Relaxed structures: BaMgAuAg

One point defect at a time was put into BaMgAuAg: Mg vacancy; Ba vacancy; Mg-on-Au antisite. The perfect cell has 32 atoms. Its lattice was held, and the atoms relaxed.

A neutral Mg vacancy in BaMgAuAg (R3m), 32-atom cell, relaxed in r2SCAN:
{"group": "R3m", "cell": {"a": 9.54, "c": 33.757}, "sites": [["Ag", "3a", 0, 0, 0.0981], ["Ag", "3a", 0, 0, 0.602], ["Ag", "9b", 0.1667, 0.3335, 0.4325], ["Ag", "9b", 0.1749, 0.3499, 0.9317], ["Au", "3a", 0, 0, 0.4005], ["Au", "3a", 0, 0, 0.8975], ["Au", "9b", 0.0004, 0.5002, 0.4007], ["Au", "9b", 0.1698, 0.3395, 0.2331], ["Ba", "3a", 0, 0, 0.5006], ["Ba", "3a", 0, 0, 0.9979], ["Ba", "9b", 0.003, 0.5015, 0.9997], ["Ba", "9b", 0.1701, 0.3402, 0.8339], ["Mg", "3a", 0, 0, 0.7482], ["Mg", "9b", 0.1667, 0.3334, 0.0807], ["Mg", "9b", 0.1689, 0.3377, 0.581]]}

A neutral Mg vacancy in BaMgAuAg (R3m), 32-atom cell, relaxed in PBEsol:
{"group": "R3m", "cell": {"a": 9.465, "c": 32.978}, "sites": [["Ag", "3a", 0, 0, 0.0979], ["Ag", "3a", 0, 0, 0.6021], ["Ag", "9b", 0.1668, 0.3336, 0.4329], ["Ag", "9b", 0.1747, 0.3494, 0.9319], ["Au", "3a", 0, 0, 0.4006], ["Au", "3a", 0, 0, 0.8973], ["Au", "9b", 0.0005, 0.5002, 0.4003], ["Au", "9b", 0.1684, 0.3367, 0.2332], ["Ba", "3a", 0, 0, 0.5009], ["Ba", "3a", 0, 0, 0.9977], ["Ba", "9b", 0.0033, 0.5017, 0.9997], ["Ba", "9b", 0.1703, 0.3405, 0.8337], ["Mg", "3a", 0, 0, 0.748], ["Mg", "9b", 0.1667, 0.3335, 0.0806], ["Mg", "9b", 0.1685, 0.337, 0.581]]}

A neutral Ba vacancy in BaMgAuAg (R3m), 32-atom cell, relaxed in r2SCAN:
{"group": "R3m", "cell": {"a": 9.54, "c": 33.757}, "sites": [["Ag", "3a", 0, 0, 0.0914], ["Ag", "3a", 0, 0, 0.5996], ["Ag", "9b", 0.0042, 0.5021, 0.0994], ["Ag", "9b", 0.1668, 0.3336, 0.9316], ["Au", "3a", 0, 0, 0.3985], ["Au", "3a", 0, 0, 0.9013], ["Au", "9b", 0.0062, 0.5031, 0.4029], ["Au", "9b", 0.1675, 0.335, 0.2339], ["Ba", "3a", 0, 0, 0.4995], ["Ba", "9b", 0.1675, 0.335, 0.8333], ["Ba", "9b", 0.1677, 0.3354, 0.3333], ["Mg", "3a", 0, 0, 0.2485], ["Mg", "3a", 0, 0, 0.7488], ["Mg", "9b", 0.0031, 0.5016, 0.7461], ["Mg", "9b", 0.168, 0.336, 0.5812]]}

A neutral Ba vacancy in BaMgAuAg (R3m), 32-atom cell, relaxed in PBEsol:
{"group": "R3m", "cell": {"a": 9.465, "c": 32.978}, "sites": [["Ag", "3a", 0, 0, 0.0909], ["Ag", "3a", 0, 0, 0.5997], ["Ag", "9b", 0.0001, 0.5001, 0.5988], ["Ag", "9b", 0.004, 0.502, 0.0997], ["Au", "3a", 0, 0, 0.3984], ["Au", "3a", 0, 0, 0.9015], ["Au", "9b", 0.0059, 0.5029, 0.4024], ["Au", "9b", 0.1673, 0.3347, 0.2337], ["Ba", "3a", 0, 0, 0.4994], ["Ba", "9b", 0.1679, 0.3357, 0.8333], ["Ba", "9b", 0.168, 0.3359, 0.3333], ["Mg", "3a", 0, 0, 0.2489], ["Mg", "3a", 0, 0, 0.7492], ["Mg", "9b", 0.0026, 0.5013, 0.7458], ["Mg", "9b", 0.168, 0.3359, 0.5811]]}

A neutral Mg-on-Au antisite in BaMgAuAg (R3m), 32-atom cell, relaxed in r2SCAN:
{"group": "R3m", "cell": {"a": 9.54, "c": 33.757}, "sites": [["Ag", "3a", 0, 0, 0.098], ["Ag", "3a", 0, 0, 0.6009], ["Ag", "9b", 0.0002, 0.5001, 0.0993], ["Ag", "9b", 0.0091, 0.5045, 0.5968], ["Au", "3a", 0, 0, 0.4006], ["Au", "9b", 0.0008, 0.5004, 0.4001], ["Au", "9b", 0.0032, 0.5016, 0.9011], ["Ba", "3a", 0, 0, 0.0014], ["Ba", "3a", 0, 0, 0.5002], ["Ba", "9b", 0.001, 0.5005, 0.0004], ["Ba", "9b", 0.173, 0.346, 0.8313], ["Mg", "3a", 0, 0, 0.248], ["Mg", "3a", 0, 0, 0.7493], ["Mg", "3a", 0, 0, 0.8992], ["Mg", "9b", 0.014, 0.507, 0.249], ["Mg", "9b", 0.1673, 0.3346, 0.0802]]}

A neutral Mg-on-Au antisite in BaMgAuAg (R3m), 32-atom cell, relaxed in PBEsol:
{"group": "R3m", "cell": {"a": 9.465, "c": 32.978}, "sites": [["Ag", "3a", 0, 0, 0.0978], ["Ag", "3a", 0, 0, 0.6012], ["Ag", "9b", 0.0002, 0.5001, 0.0999], ["Ag", "9b", 0.0086, 0.5043, 0.5971], ["Au", "3a", 0, 0, 0.4004], ["Au", "9b", 0.0011, 0.5005, 0.3997], ["Au", "9b", 0.0029, 0.5015, 0.9009], ["Ba", "3a", 0, 0, 0.0006], ["Ba", "3a", 0, 0, 0.5003], ["Ba", "9b", 0.0007, 0.5004, 0.0005], ["Ba", "9b", 0.1743, 0.3485, 0.8313], ["Mg", "3a", 0, 0, 0.2486], ["Mg", "3a", 0, 0, 0.75], ["Mg", "3a", 0, 0, 0.8969], ["Mg", "9b", 0.0128, 0.5064, 0.2493], ["Mg", "9b", 0.1672, 0.3344, 0.0799]]}
